Relaxed structures: Hf2CN

In Hf2CN, every N atom was replaced by O or P. Each began in the structure of Hf2CN, and the atoms and the lattice relaxed within its symmetry.

Hf2CO (R3m), relaxed in PBEsol:
{"group": "R3m", "cell": {"a": 3.511, "c": 16.822}, "sites": [["C", "3a", 0, 0, 0.8737], ["Hf", "3a", 0, 0, 0.5031], ["Hf", "3a", 0, 0, 0.9968], ["O", "3a", 0, 0, 0.3764]]}

Hf2CP (R3m), relaxed in PBEsol:
{"group": "R3m", "cell": {"a": 3.655, "c": 19.622}, "sites": [["C", "3a", 0, 0, 0.1269], ["Hf", "3a", 0, 0, 0.0178], ["Hf", "3a", 0, 0, 0.4878], ["P", "3a", 0, 0, 0.6174]]}

Hf2CO (R3m), held on the lattice of Hf2CN, relaxed in r2SCAN:
{"group": "R3m", "cell": {"a": 3.509, "c": 17.065}, "sites": [["C", "3a", 0, 0, 0.8729], ["Hf", "3a", 0, 0, 0.5035], ["Hf", "3a", 0, 0, 0.9943], ["O", "3a", 0, 0, 0.3793]]}

Hf2CO (R3m), held on the lattice of Hf2CN, relaxed in PBEsol:
{"group": "R3m", "cell": {"a": 3.49, "c": 16.971}, "sites": [["C", "3a", 0, 0, 0.1259], ["Hf", "3a", 0, 0, 0.004], ["Hf", "3a", 0, 0, 0.4973], ["O", "3a", 0, 0, 0.6228]]}
